Relaxed structures: SnSe

The amount of Hf in SnSe was varied, by putting it in place of one Sn atom in cells of 54, 32 and 16 atoms. In each cell the atoms and the lattice relaxed.

Hf substituting for Sn in SnSe (Fm-3m), 3.7% Hf, spin-polarized, relaxed in r2SCAN (our DFT code):
{"group": "Fm-3m", "cell": {"a": 18.044}, "sites": [["Hf", "4a", 0, 0, 0], ["Se", "4b", 0, 0, 0.5], ["Se", "24e", 0, 0, 0.1507], ["Se", "32f", 0.1665, 0.1665, 0.1665], ["Se", "48i", 0, 0.1665, 0.3335], ["Sn", "24e", 0, 0, 0.3345], ["Sn", "32f", 0.1671, 0.1671, 0.3329], ["Sn", "48h", 0, 0.1669, 0.1669]]}

Hf substituting for Sn in SnSe (Fm-3m), 3.7% Hf, spin-polarized, relaxed in PBEsol (our DFT code):
{"group": "Fm-3m", "cell": {"a": 17.819}, "sites": [["Hf", "4a", 0, 0, 0], ["Se", "4b", 0, 0, 0.5], ["Se", "24e", 0, 0, 0.1518], ["Se", "32f", 0.1665, 0.1665, 0.1665], ["Se", "48i", 0, 0.1663, 0.3337], ["Sn", "24e", 0, 0, 0.3327], ["Sn", "32f", 0.1672, 0.1672, 0.3328], ["Sn", "48h", 0, 0.167, 0.167]]}

Hf substituting for Sn in SnSe (Fm-3m), 6.25% Hf, relaxed in r2SCAN (our DFT code):
{"group": "Im-3m", "cell": {"a": 12.016}, "sites": [["Hf", "2a", 0, 0, 0], ["Se", "8c", 0.25, 0.25, 0.25], ["Se", "12d", 0, 0.25, 0.5], ["Se", "12e", 0, 0, 0.2274], ["Sn", "6b", 0, 0, 0.5], ["Sn", "24h", 0, 0.2502, 0.2502]]}

Hf substituting for Sn in SnSe (Fm-3m), 6.25% Hf, relaxed in PBEsol (our DFT code):
{"group": "Im-3m", "cell": {"a": 11.873}, "sites": [["Hf", "2a", 0, 0, 0], ["Se", "8c", 0.25, 0.25, 0.25], ["Se", "12d", 0, 0.25, 0.5], ["Se", "12e", 0, 0, 0.2289], ["Sn", "6b", 0, 0, 0.5], ["Sn", "24h", 0, 0.2501, 0.2501]]}

Hf substituting for Sn in SnSe (Fm-3m), 12.5% Hf, relaxed in r2SCAN (our DFT code):
16
Lattice="-0.0509 5.9397 5.9397 5.9279 -0.2491 6.1372 5.9279 6.1372 -0.2491" pbc="T T T"
Hf 0.013 0.024 0.033
Se 5.981 6.083 2.458
Se 2.977 3.03 3.039
Sn 2.977 5.842 2.994
Se 6.007 9.408 5.613
Sn 2.977 2.986 5.851
Se 2.793 5.906 5.915
Se 9.179 5.898 5.907
Se 5.981 2.449 6.092
Sn 5.521 6.457 6.466
Sn 5.666 8.536 8.544
Sn 11.789 8.7 8.709
Se 8.868 8.928 8.936
Sn 8.803 11.73 8.941
Se 6.007 5.604 9.417
Sn 8.803 8.932 11.739

Hf substituting for Sn in SnSe (Fm-3m), 12.5% Hf, relaxed in PBEsol (our DFT code):
16
Lattice="-0.0607 5.7835 5.7835 5.8408 -0.2391 5.9619 5.8408 5.9619 -0.2391" pbc="T T T"
Se 5.851 5.83 2.466
Sn 2.934 5.806 2.797
Se 2.915 2.878 2.886
Se 5.84 9.088 5.442
Se 5.851 2.457 5.838
Sn 2.934 2.788 5.815
Se 8.98 5.748 5.757
Se 2.692 5.768 5.776
Hf 11.667 5.751 5.76
Sn 5.591 6.267 6.275
Sn 5.723 8.458 8.466
Sn 11.637 8.489 8.497
Se 8.706 8.623 8.631
Sn 8.69 11.558 8.575
Se 5.84 5.433 9.097
Sn 8.69 8.567 11.567

Hf substituting for Sn in SnSe (Fm-3m), 12.5% Hf, relaxed in LDA (VASP):
16
Lattice="-0.0497 5.7214 5.7214 5.7958 -0.2419 5.9138 5.7958 5.9138 -0.2419" pbc="T T T"
Se 5.803 5.771 2.448
Sn 8.677 5.737 2.771
Sn 2.914 5.763 2.773
Se 2.894 2.846 2.855
Se 5.794 8.997 5.384
Sn 8.677 2.762 5.745
Se 2.681 5.719 5.728
Se 8.903 5.704 5.712
Hf 11.582 5.697 5.706
Se 5.803 2.439 5.779
Sn 2.914 2.764 5.771
Sn 5.593 6.165 6.173
Sn 5.703 8.365 8.373
Sn 11.557 8.409 8.417
Se 8.644 8.536 8.545
Se 5.794 5.376 9.005
